Magnetic moments of Li5Mn3P4O16 (Pm)

The starting structure is Materials Project mp-755112.

VASP relaxed the atoms and the lattice in PBE+U, with PBE PAW potentials (Li_sv, O, P, Mn_pv), a 520 eV cutoff, Gaussian smearing of 0.05 eV, U = 3.9 eV on Mn d and 5×4×2 k-points along the computed cell's own vectors. r2SCAN was run once at that geometry, with no U, from the same starting spins. The spins are collinear and spin–orbit coupling is left out, so no moment has an orbital part. An atom's moment is the part within a sphere round it, so the atoms' moments needn't add up to the cell's. In a test, such moments on V to Ni lay typically 0.2 to 0.4 μB from measured ordered moments. In a test, a search of spin orders like the one below ended with antiparallel spins for three in four known antiferromagnets, and with parallel ones for seven in eight ferromagnets.

Computing times, on virtual CPUs of a shared Intel Xeon server
Method | k-points | Work | Runs | Total CPU time
PBE+U (VASP) | 5×4×2 | 1 cell of 28 atoms, relaxed | 6 | 2.6 h
r2SCAN (VASP) | 5×4×2 | 1 cell of 28 atoms, fixed geometry | 1 | 58 min
A total includes any relaxation, mostly from another method's geometry, and further runs for band edges, spin states, other properties or references, whose cells and meshes can differ.

In a metal, r2SCAN tends to overstate moments. The PBE+U formation energy is against the pure elements, each relaxed by the same method but with no U on Mn. It includes the fitted corrections of Wang et al. (2021) that the Materials Project uses: −0.687 eV for each O and −1.668 eV for each Mn. In a test on known compounds, such values lay typically 0.05 eV per atom from measured enthalpies, and over 0.18 in one case of ten. It doesn't show whether the crystal is stable against other compounds.

The crystal is monoclinic (Pm). Its 28-atom cell in POSCAR format:
Li5Mn3P4O16
1.0
4.7686 0 -0.0009
0 5.9965 0
-0.1611 0 10.546
Li O P Mn
5 16 4 3
Direct
0.0005 0.742 0.9877
0.0005 0.258 0.9877
0.5093 0.2575 0.5067
0.5093 0.7425 0.5067
0.0153 0.5 0.72
0.8066 0.5 0.5466
0.7852 0.7042 0.3388
0.7852 0.2958 0.3388
0.7705 0 0.5993
0.7309 0 0.0948
0.6994 0.7107 0.8351
0.6994 0.2893 0.8351
0.71 0.5 0.0387
0.2798 0 0.9547
0.2781 0.2047 0.1618
0.2781 0.7953 0.1618
0.2512 0.5 0.9043
0.2449 0.5 0.4049
0.2323 0.2013 0.6703
0.2323 0.7987 0.6703
0.2124 0 0.4611
0.9231 0.5 0.4115
0.5711 0.5 0.9032
0.4102 0 0.0907
0.0909 0 0.5964
0.9851 0 0.2786
0.4965 0 0.7765
0.4922 0.5 0.2178

Spin moments in μB, in the same order of atoms:
PBE+U: 0.00 0.00 0.00 0.00 0.00 0.00 0.01 0.01 0.01 0.02 −0.02 −0.02 0.01 0.03 0.02 0.02 0.00 0.01 −0.06 −0.06 0.01 0.01 0.01 0.02 0.01 4.60 4.20 4.60
r2SCAN: 0.00 0.00 0.00 0.00 0.00 0.00 0.04 0.04 0.02 0.02 0.00 0.00 0.03 0.04 0.04 0.04 0.00 0.02 −0.02 −0.02 0.03 0.01 0.01 0.02 0.01 4.50 4.08 4.49

Net spin moment of the 28-atom cell: PBE+U gives 14.00 μB, r2SCAN gives 14.00 μB
Formation energy: PBE+U gives −2.626 eV/atom
Volume: PBE+U gives 10.77 Å³ per atom

In PBE+U the state given has parallel spins, and no gap or one of under 0.1 eV. Its spins started with sizes of 5 μB on Mn. The crystal was first relaxed from a start with parallel spins, and two other patterns of signs were then tried at that geometry. The first state is the one given. The nearest other had antiparallel spins that don't cancel, with a net moment of 5.56 μB for this cell, and lay 2 meV per atom of Mn above it. So small a difference leaves the true order open. The relaxation kept the symmetry of the atoms and their starting spins. Any distortions of under 0.02 Å were then averaged out.